Ag3Al5 (Cmm2)

The starting structure is a calculated one from the Alexandria database (agm003264821).

We optimised the atoms and lattice with plane-wave r2SCAN in our DFT code, keeping the symmetry. For comparison we relaxed it with PBEsol (our DFT code) and the machine-learned potential PET-MAD-S 1.6.

Computing times, on virtual CPUs of a shared AMD EPYC server
Method | k-points | One run
r2SCAN (our DFT code) | 8×8×6 | 57 s on 1 CPU
PBEsol (our DFT code) | 8×8×6 | 57 s on 1 CPU
revTPSS (VASP) | 8×8×6 | not given
HSE06 (our DFT code) | 7×7×5 | 52 s on 4 CPUs
PET-MAD-S 1.6 | n/a | under 1 s on 1 CPU
One run is the wall time to compute the 8-atom cell from scratch, at fixed geometry with those k-points, plus any analysis of its bands, orbitals and charges, which differs between methods.

The resistivity is only the part that phonons cause in a perfect, ordered crystal, by the Boltzmann equation with harmonic phonons and no thermal expansion. In tests, half of 74 compounds measured 1.1 to 2 times r2SCAN's value, or 1.2 to 2.1 times PBEsol's, in part from their defects. A quarter measured more, carbides often several times as much, and a few about a third less than was computed. The mean over directions is the inverse of the mean conductivity, and is near a polycrystal's value. The density of states is a broadened average over interpolated bands, and can be 20% or more from the value at the Fermi level itself.

The crystal is orthorhombic (Cmm2). Its primitive cell in fractional coordinates:
a, b, c = 4.93, 4.93, 5.687 Å; α, β, γ = 90°, 90°, 108.23°
Al 0 0 0.5123
Al 0.5 0.5 0.0176
Al 0.5 0.5 0.5295
Al 0 0.5 0.773
Al 0.5 0 0.773
Ag 0 0 0.0022
Ag 0 0.5 0.2787
Ag 0.5 0 0.2787

At 0 K, r2SCAN finds no imaginary vibration in a supercell of 144 atoms.

Property | Method and value
Formation energy (eV/atom) | r2SCAN gives 0.013, PBEsol gives −0.045, PET-MAD-S 1.6 gives −0.020
Volume per atom (Å³) | r2SCAN gives 16.41, PBEsol gives 16.26, PET-MAD-S 1.6 gives 16.34
Resistivity from phonons at 300 K (mean over directions), in μΩ cm | r2SCAN gives 7.71, PBEsol gives 7.76
Bulk modulus (GPa) | PBEsol gives 99, PET-MAD-S 1.6 gives 93
Density of states at E_F (states/eV per atom) | r2SCAN gives 0.35, PBEsol gives 0.36

It has no band gap in r2SCAN. It has none in HSE06 either.